Relaxed structures: Ta3Si5C8

In Ta3Si5C8, one Si atom in 10 (site 3 of 5) was replaced by B or In. All runs used one cell of 32 atoms, in which the atoms and the lattice relaxed.

B substituting for Si (site 3 of 5) in Ta3Si5C8 (Pm), 1 in 10, relaxed in r2SCAN:
32
Lattice="0 6.294 0 5.5998 3.147 0.0694 -0.1314 -3.147 -10.4992" pbc="T T T"
C 2.602 -1.573 -10.358
C -0.03 0.001 -10.411
C -0.03 3.146 -10.411
C 2.604 1.573 -10.303
Si 2.661 1.573 -8.428
Si 5.442 3.159 -8.397
Si 2.689 4.72 -8.439
Si 5.442 6.282 -8.397
C 1.71 -0.011 -7.926
C 1.71 3.158 -7.926
C 4.496 1.573 -7.828
C 4.509 4.72 -7.767
B 4.538 4.72 -5.981
Si 4.551 1.573 -5.884
Ta 1.729 -0.055 -5.846
Ta 1.729 3.202 -5.846
C 5.299 3.277 -5.388
C 5.299 6.164 -5.388
C 2.984 4.72 -5.248
C 2.76 1.573 -5.14
Ta 0.048 -0.07 -3.371
Ta 0.048 3.217 -3.371
Si 2.789 1.573 -3.258
Si 2.834 4.72 -3.338
C 3.672 3.14 -2.683
C 3.672 6.301 -2.683
C 1.022 1.573 -2.488
C 1.122 4.72 -2.411
Si 0.946 1.573 -0.579
Ta 3.768 3.158 -0.627
Ta 3.768 6.283 -0.627
Si 0.977 4.72 -0.544

B substituting for Si (site 3 of 5) in Ta3Si5C8 (Pm), 1 in 10, relaxed in PBEsol:
32
Lattice="0 6.2742 0 5.5939 3.1371 0.0697 -0.1324 -3.1371 -10.4584" pbc="T T T"
C -0.029 0.003 -10.367
C -0.029 3.134 -10.367
C 2.605 -1.569 -10.309
C 2.607 1.569 -10.275
Si 2.664 1.569 -8.393
Si 5.435 3.151 -8.358
Si 2.692 4.706 -8.393
Si 5.435 6.261 -8.358
C 1.707 -0.008 -7.895
C 1.707 3.145 -7.895
C 4.493 1.569 -7.795
C 4.506 4.706 -7.717
B 4.534 4.706 -5.965
Si 4.55 1.569 -5.857
Ta 1.718 -0.051 -5.827
Ta 1.718 3.188 -5.827
C 5.287 3.274 -5.353
C 5.287 6.138 -5.353
C 2.983 4.706 -5.249
C 2.759 1.569 -5.13
Ta 0.043 -0.052 -3.342
Ta 0.043 3.189 -3.342
Si 2.827 4.706 -3.346
Si 2.78 1.569 -3.249
C 3.662 3.133 -2.682
C 3.662 6.278 -2.682
C 1.023 1.569 -2.468
C 1.116 4.706 -2.425
Si 0.95 1.569 -0.565
Ta 3.771 3.143 -0.629
Si 0.976 4.706 -0.552
Ta 3.771 6.268 -0.629

In substituting for Si (site 3 of 5) in Ta3Si5C8 (Pm), 1 in 10, relaxed in r2SCAN:
32
Lattice="0 6.4329 0 5.708 3.2165 0.0437 -0.0845 -3.2165 -10.6187" pbc="T T T"
C 2.671 -1.608 -10.58
C 2.7 1.608 -10.467
Si 5.617 3.206 -8.666
Si 2.758 4.825 -8.682
Si 5.617 6.444 -8.666
Si 2.762 1.608 -8.581
C 4.651 4.825 -8.226
C 1.797 -0.019 -8.075
C 1.797 3.235 -8.075
C 4.659 1.608 -7.961
Ta 1.808 -0.005 -5.965
Si 4.713 1.608 -5.955
Ta 1.808 3.221 -5.965
In 4.703 4.825 -6.005
C 2.919 1.608 -5.261
C 5.645 3.031 -5.176
C 5.645 6.619 -5.176
C 2.681 4.825 -5.119
Si 2.871 1.608 -3.351
Si 2.816 4.825 -3.243
Ta 0.003 -0.033 -3.146
Ta 0.003 3.249 -3.146
C 3.662 3.221 -2.708
C 3.662 6.429 -2.708
C 1.124 1.608 -2.579
C 1.123 4.825 -2.429
Si 0.986 1.608 -0.673
Ta 3.81 3.23 -0.656
Ta 3.81 6.419 -0.656
Si 0.995 4.825 -0.564
C 0.121 3.192 -0.02
C 0.121 6.458 -0.02

In substituting for Si (site 3 of 5) in Ta3Si5C8 (Pm), 1 in 10, relaxed in PBEsol:
32
Lattice="0 6.4086 0 5.6931 3.2043 0.045 -0.0868 -3.2043 -10.5951" pbc="T T T"
C 2.66 -1.602 -10.558
C 2.69 1.602 -10.44
Si 2.74 4.806 -8.656
Si 5.593 3.191 -8.641
Si 5.593 6.422 -8.641
Si 2.747 1.602 -8.549
C 4.63 4.806 -8.203
C 1.778 -0.019 -8.058
C 1.778 3.224 -8.058
C 4.638 1.602 -7.942
Ta 1.801 -0.005 -5.954
Si 4.697 1.602 -5.957
Ta 1.801 3.209 -5.954
In 4.686 4.806 -5.992
C 2.912 1.602 -5.256
C 5.626 3.02 -5.163
C 5.626 6.593 -5.163
C 2.676 4.806 -5.1
Si 2.874 1.602 -3.349
Si 2.818 4.806 -3.226
Ta 0.013 -0.032 -3.147
Ta 0.013 3.236 -3.147
C 3.669 3.206 -2.697
C 3.669 6.407 -2.697
C 1.131 1.602 -2.577
C 1.123 4.806 -2.42
Si 0.982 1.602 -0.676
Ta 3.803 3.219 -0.651
Ta 3.803 6.394 -0.651
Si 0.991 4.806 -0.556
C 0.114 3.178 -0.022
C 0.114 6.435 -0.022

In substituting for Si (site 3 of 5) in Ta3Si5C8 (Pm), 1 in 10, relaxed in HSEsol:
32
Lattice="0 6.4033 0 5.6848 3.2016 0.0439 -0.0855 -3.2016 -10.5021" pbc="T T T"
C 2.658 -1.601 -10.469
C 2.691 1.601 -10.357
Si 5.591 3.19 -8.57
Si 2.748 4.802 -8.581
Si 5.591 6.415 -8.57
Si 2.752 1.601 -8.479
C 4.632 4.802 -8.132
C 1.785 -0.019 -7.981
C 1.785 3.22 -7.981
C 4.638 1.601 -7.875
Ta 1.791 -0.005 -5.886
Si 4.688 1.601 -5.893
Ta 1.791 3.207 -5.886
In 4.701 4.802 -5.933
C 2.899 1.601 -5.216
C 5.614 3.011 -5.104
C 2.685 4.802 -5.092
C 5.614 6.594 -5.104
Si 2.858 1.601 -3.32
Si 2.804 4.802 -3.225
Ta 0.007 -0.036 -3.08
Ta 0.007 3.238 -3.08
C 3.64 3.209 -2.681
C 3.64 6.396 -2.681
C 1.125 1.601 -2.564
C 1.131 4.802 -2.411
Si 0.981 1.601 -0.672
Ta 3.794 3.212 -0.65
Si 0.993 4.802 -0.559
Ta 3.794 6.393 -0.65
C 0.123 3.177 -0.032
C 0.123 6.428 -0.032

In substituting for Si (site 3 of 5) in Ta3Si5C8 (Pm), 1 in 10, relaxed in HSE06:
32
Lattice="0 6.431 0 5.7115 3.2155 0.0426 -0.083 -3.2155 -10.5498" pbc="T T T"
C 2.671 -1.608 -10.516
C 2.708 1.608 -10.406
Si 5.622 3.205 -8.612
Si 2.764 4.823 -8.625
Si 5.622 6.442 -8.612
Si 2.77 1.608 -8.522
C 4.657 4.823 -8.174
C 1.8 -0.019 -8.017
C 1.8 3.234 -8.017
C 4.664 1.608 -7.911
In 4.724 4.823 -5.963
Ta 1.802 -0.003 -5.914
Si 4.715 1.608 -5.915
Ta 1.802 3.219 -5.914
C 2.917 1.608 -5.237
C 5.645 3.024 -5.128
C 2.694 4.823 -5.117
C 5.645 6.623 -5.128
Si 2.872 1.608 -3.332
Si 2.814 4.823 -3.241
Ta 0.003 -0.035 -3.093
Ta 0.003 3.25 -3.093
C 3.653 3.225 -2.694
C 3.653 6.421 -2.694
C 1.131 1.608 -2.574
C 1.135 4.823 -2.423
Si 0.985 1.608 -0.674
Ta 3.811 3.224 -0.655
Ta 3.811 6.423 -0.655
Si 0.998 4.823 -0.563
C 0.125 3.191 -0.031
C 0.125 6.456 -0.031
